Relaxed structures: Sb2Te

Biaxial strain was applied to Sb2Te in the (0001) plane. Positive strain is tensile. The atoms and the rest of the lattice relaxed, so that the only stress is the imposed one.

Sb2Te (P-3m1), relaxed in LDA (SIESTA):
{"group": "P-3m1", "cell": {"a": 4.319, "c": 17.175}, "sites": [["Sb", "2c", 0, 0, 0.3463], ["Sb", "2d", "1/3", "2/3", 0.1127], ["Sb", "2d", "1/3", "2/3", 0.4355], ["Te", "1a", 0, 0, 0], ["Te", "2d", "1/3", "2/3", 0.7884]]}

Sb2Te (P-3m1), +1% biaxial strain in the (0001) plane, relaxed in r2SCAN+D3(BJ) (our DFT code):
{"group": "P-3m1", "cell": {"a": 4.35, "c": 17.534}, "sites": [["Sb", "2c", 0, 0, 0.3486], ["Sb", "2d", "1/3", "2/3", 0.1106], ["Sb", "2d", "1/3", "2/3", 0.4341], ["Te", "1a", 0, 0, 0], ["Te", "2d", "1/3", "2/3", 0.7944]]}

Sb2Te (P-3m1), +1% biaxial strain in the (0001) plane, relaxed in rVV10 (our DFT code):
{"group": "P-3m1", "cell": {"a": 4.454, "c": 17.782}, "sites": [["Sb", "2c", 0, 0, 0.3468], ["Sb", "2d", "1/3", "2/3", 0.1114], ["Sb", "2d", "1/3", "2/3", 0.4324], ["Te", "1a", 0, 0, 0], ["Te", "2d", "1/3", "2/3", 0.7937]]}

Sb2Te (P-3m1), +1% biaxial strain in the (0001) plane, relaxed in rev-vdW-DF2 (VASP):
{"group": "P-3m1", "cell": {"a": 4.392, "c": 17.373}, "sites": [["Sb", "2c", 0, 0, 0.3465], ["Sb", "2d", "1/3", "2/3", 0.112], ["Sb", "2d", "1/3", "2/3", 0.4347], ["Te", "1a", 0, 0, 0], ["Te", "2d", "1/3", "2/3", 0.791]]}

Sb2Te (P-3m1), +1% biaxial strain in the (0001) plane, relaxed in BEEF-vdW (VASP):
{"group": "P-3m1", "cell": {"a": 4.425, "c": 18.255}, "sites": [["Sb", "2c", 0, 0, 0.3479], ["Sb", "2d", "1/3", "2/3", 0.1086], ["Sb", "2d", "1/3", "2/3", 0.4314], ["Te", "1a", 0, 0, 0], ["Te", "2d", "1/3", "2/3", 0.7992]]}

Sb2Te (P-3m1), +1% biaxial strain in the (0001) plane, relaxed in HSE06+D3(BJ) (our DFT code):
{"group": "P-3m1", "cell": {"a": 4.283, "c": 16.922}, "sites": [["Sb", "2c", 0, 0, 0.347], ["Sb", "2d", "1/3", "2/3", 0.1125], ["Sb", "2d", "1/3", "2/3", 0.4353], ["Te", "1a", 0, 0, 0], ["Te", "2d", "1/3", "2/3", 0.7897]]}

Sb2Te (P-3m1), +2% biaxial strain in the (0001) plane, relaxed in r2SCAN+D3(BJ) (our DFT code):
{"group": "P-3m1", "cell": {"a": 4.393, "c": 17.322}, "sites": [["Sb", "2c", 0, 0, 0.3483], ["Sb", "2d", "1/3", "2/3", 0.1109], ["Sb", "2d", "1/3", "2/3", 0.4338], ["Te", "1a", 0, 0, 0], ["Te", "2d", "1/3", "2/3", 0.794]]}

Sb2Te (P-3m1), +2% biaxial strain in the (0001) plane, relaxed in rVV10 (our DFT code):
{"group": "P-3m1", "cell": {"a": 4.498, "c": 17.583}, "sites": [["Sb", "2c", 0, 0, 0.3467], ["Sb", "2d", "1/3", "2/3", 0.1116], ["Sb", "2d", "1/3", "2/3", 0.4323], ["Te", "1a", 0, 0, 0], ["Te", "2d", "1/3", "2/3", 0.7936]]}

Sb2Te (P-3m1), +2% biaxial strain in the (0001) plane, relaxed in rev-vdW-DF2 (VASP):
{"group": "P-3m1", "cell": {"a": 4.435, "c": 17.179}, "sites": [["Sb", "2c", 0, 0, 0.3464], ["Sb", "2d", "1/3", "2/3", 0.1121], ["Sb", "2d", "1/3", "2/3", 0.4345], ["Te", "1a", 0, 0, 0], ["Te", "2d", "1/3", "2/3", 0.791]]}

Sb2Te (P-3m1), +2% biaxial strain in the (0001) plane, relaxed in BEEF-vdW (VASP):
{"group": "P-3m1", "cell": {"a": 4.469, "c": 18.013}, "sites": [["Sb", "2c", 0, 0, 0.3477], ["Sb", "2d", "1/3", "2/3", 0.1091], ["Sb", "2d", "1/3", "2/3", 0.4314], ["Te", "1a", 0, 0, 0], ["Te", "2d", "1/3", "2/3", 0.7986]]}

Sb2Te (P-3m1), +2% biaxial strain in the (0001) plane, relaxed in HSE06+D3(BJ) (our DFT code):
{"group": "P-3m1", "cell": {"a": 4.325, "c": 16.743}, "sites": [["Sb", "2c", 0, 0, 0.3468], ["Sb", "2d", "1/3", "2/3", 0.1126], ["Sb", "2d", "1/3", "2/3", 0.4351], ["Te", "1a", 0, 0, 0], ["Te", "2d", "1/3", "2/3", 0.7898]]}

Sb2Te (P-3m1), +3% biaxial strain in the (0001) plane, relaxed in r2SCAN+D3(BJ) (our DFT code):
{"group": "P-3m1", "cell": {"a": 4.436, "c": 17.116}, "sites": [["Sb", "2c", 0, 0, 0.348], ["Sb", "2d", "1/3", "2/3", 0.1111], ["Sb", "2d", "1/3", "2/3", 0.4335], ["Te", "1a", 0, 0, 0], ["Te", "2d", "1/3", "2/3", 0.7937]]}

Sb2Te (P-3m1), +3% biaxial strain in the (0001) plane, relaxed in rVV10 (our DFT code):
{"group": "P-3m1", "cell": {"a": 4.542, "c": 17.389}, "sites": [["Sb", "2c", 0, 0, 0.3466], ["Sb", "2d", "1/3", "2/3", 0.1118], ["Sb", "2d", "1/3", "2/3", 0.4322], ["Te", "1a", 0, 0, 0], ["Te", "2d", "1/3", "2/3", 0.7936]]}

Sb2Te (P-3m1), +3% biaxial strain in the (0001) plane, relaxed in rev-vdW-DF2 (VASP):
{"group": "P-3m1", "cell": {"a": 4.479, "c": 16.986}, "sites": [["Sb", "2c", 0, 0, 0.3462], ["Sb", "2d", "1/3", "2/3", 0.1122], ["Sb", "2d", "1/3", "2/3", 0.4343], ["Te", "1a", 0, 0, 0], ["Te", "2d", "1/3", "2/3", 0.7911]]}

Sb2Te (P-3m1), +3% biaxial strain in the (0001) plane, relaxed in BEEF-vdW (VASP):
{"group": "P-3m1", "cell": {"a": 4.513, "c": 17.786}, "sites": [["Sb", "2c", 0, 0, 0.3475], ["Sb", "2d", "1/3", "2/3", 0.1095], ["Sb", "2d", "1/3", "2/3", 0.4313], ["Te", "1a", 0, 0, 0], ["Te", "2d", "1/3", "2/3", 0.7981]]}

Sb2Te (P-3m1), +3% biaxial strain in the (0001) plane, relaxed in r2SCAN+rVV10 (VASP):
{"group": "P-3m1", "cell": {"a": 4.451, "c": 17.124}, "sites": [["Sb", "2c", 0, 0, 0.3477], ["Sb", "2d", "1/3", "2/3", 0.1112], ["Sb", "2d", "1/3", "2/3", 0.4338], ["Te", "1a", 0, 0, 0], ["Te", "2d", "1/3", "2/3", 0.7935]]}

Sb2Te (P-3m1), +3% biaxial strain in the (0001) plane, relaxed in HSE06+D3(BJ) (our DFT code):
{"group": "P-3m1", "cell": {"a": 4.367, "c": 16.566}, "sites": [["Sb", "2c", 0, 0, 0.3468], ["Sb", "2d", "1/3", "2/3", 0.1127], ["Sb", "2d", "1/3", "2/3", 0.4349], ["Te", "1a", 0, 0, 0], ["Te", "2d", "1/3", "2/3", 0.7899]]}

Sb2Te (P-3m1), +3% biaxial strain in the (0001) plane, relaxed in LDA (SIESTA):
{"group": "P-3m1", "cell": {"a": 4.448, "c": 16.614}, "sites": [["Sb", "2c", 0, 0, 0.346], ["Sb", "2d", "1/3", "2/3", 0.1129], ["Sb", "2d", "1/3", "2/3", 0.4351], ["Te", "1a", 0, 0, 0], ["Te", "2d", "1/3", "2/3", 0.7886]]}

Sb2Te (P-3m1), +3% biaxial strain in the (0001) plane, other dimensions held, relaxed in r2SCAN+D3(BJ) (our DFT code):
{"group": "P-3m1", "cell": {"a": 4.436, "c": 17.776}, "sites": [["Sb", "2c", 0, 0, 0.3498], ["Sb", "2d", "1/3", "2/3", 0.1088], ["Sb", "2d", "1/3", "2/3", 0.4327], ["Te", "1a", 0, 0, 0], ["Te", "2d", "1/3", "2/3", 0.7991]]}

Sb2Te (P-3m1), +3% biaxial strain in the (0001) plane, other dimensions held, relaxed in rVV10 (our DFT code):
{"group": "P-3m1", "cell": {"a": 4.542, "c": 17.991}, "sites": [["Sb", "2c", 0, 0, 0.3472], ["Sb", "2d", "1/3", "2/3", 0.1102], ["Sb", "2d", "1/3", "2/3", 0.4305], ["Te", "1a", 0, 0, 0], ["Te", "2d", "1/3", "2/3", 0.7974]]}

Sb2Te (P-3m1), +3% biaxial strain in the (0001) plane, other dimensions held, relaxed in rev-vdW-DF2 (VASP):
{"group": "P-3m1", "cell": {"a": 4.479, "c": 17.573}, "sites": [["Sb", "2c", 0, 0, 0.3472], ["Sb", "2d", "1/3", "2/3", 0.1106], ["Sb", "2d", "1/3", "2/3", 0.4329], ["Te", "1a", 0, 0, 0], ["Te", "2d", "1/3", "2/3", 0.7949]]}

Sb2Te (P-3m1), +3% biaxial strain in the (0001) plane, other dimensions held, relaxed in BEEF-vdW (VASP):
{"group": "P-3m1", "cell": {"a": 4.513, "c": 18.521}, "sites": [["Sb", "2c", 0, 0, 0.3485], ["Sb", "2d", "1/3", "2/3", 0.1067], ["Sb", "2d", "1/3", "2/3", 0.4295], ["Te", "1a", 0, 0, 0], ["Te", "2d", "1/3", "2/3", 0.8039]]}

Sb2Te (P-3m1), +3% biaxial strain in the (0001) plane, other dimensions held, relaxed in HSE06+D3(BJ) (our DFT code):
{"group": "P-3m1", "cell": {"a": 4.367, "c": 17.102}, "sites": [["Sb", "2c", 0, 0, 0.3477], ["Sb", "2d", "1/3", "2/3", 0.1114], ["Sb", "2d", "1/3", "2/3", 0.4339], ["Te", "1a", 0, 0, 0], ["Te", "2d", "1/3", "2/3", 0.7932]]}
